Relaxed structures: PdAl4

In PdAl4, every Pd atom was replaced by Co or Pt. Each began in the structure of PdAl4, and the atoms and the lattice relaxed within its symmetry.

CoAl4 (Ccce), unstable to distortion according to a learned potential, relaxed in PBEsol:
{"group": "Ccce", "origin": 2, "cell": {"a": 5.446, "b": 10.881, "c": 5.456}, "sites": [["Al", "16i", 0.1953, 0.1246, 0.5506], ["Co", "4a", 0, 0.25, 0.25]]}

CoAl4 (Ccce), held on the lattice of PdAl4, relaxed in PBEsol:
{"group": "Ccce", "origin": 2, "cell": {"a": 5.408, "b": 11.635, "c": 5.469}, "sites": [["Al", "16i", 0.2032, 0.1259, 0.5451], ["Co", "4a", 0, 0.25, 0.25]]}
